Relaxed structures: Hf2NbCN2

The amount of O in Hf2NbCN2 was varied, by putting it in place of one N atom (site 3 of 4) in cells of 24 and 12 atoms. In each cell the atoms and the lattice relaxed.

O substituting for N (site 3 of 4) in Hf2NbCN2 (Pmm2), 12.5% O, relaxed in PBEsol (VASP):
24
Lattice="-3.1804 4.4792 0 -3.1804 -4.4792 0 3.1804 0 9.566" pbc="T T T"
C -3.18 -2.24 0.04
Hf -1.592 -2.24 1.569
N -4.771 0 1.576
N -1.59 0 1.576
Hf -1.589 2.24 1.569
C -3.18 -2.24 3.203
Hf -3.18 -0.012 3.184
Hf 0 0.012 3.184
C -3.18 2.24 3.188
Hf -1.562 -2.24 4.749
Hf -1.619 2.24 4.749
N -1.59 0 4.818
N 1.59 0 4.818
N 0 -2.24 6.373
Hf 0 -0.098 6.42
Hf -3.18 0.098 6.42
O 0 2.24 6.363
N -1.59 0 7.933
N 1.59 0 7.933
Nb -1.481 -2.24 8.095
Nb -1.699 2.24 8.095
Nb -3.18 0.004 9.498
Nb 0 -0.004 9.498
C 0 2.24 9.505

O substituting for N (site 3 of 4) in Hf2NbCN2 (Pmm2), 25% O, relaxed in PBEsol (VASP):
12
Lattice="3.178 0 0 0 4.4616 0 0 0 9.6274" pbc="T T T"
C 0 2.231 0.012
N 1.589 0 1.586
Hf 1.589 2.231 1.593
Hf 0 0 3.217
C 0 2.231 3.208
Hf 1.589 2.231 4.737
N 1.589 0 4.855
O 0 2.231 6.363
Hf 0 0 6.458
N 1.589 0 7.979
Nb 1.589 2.231 8.214
Nb 0 0 9.542
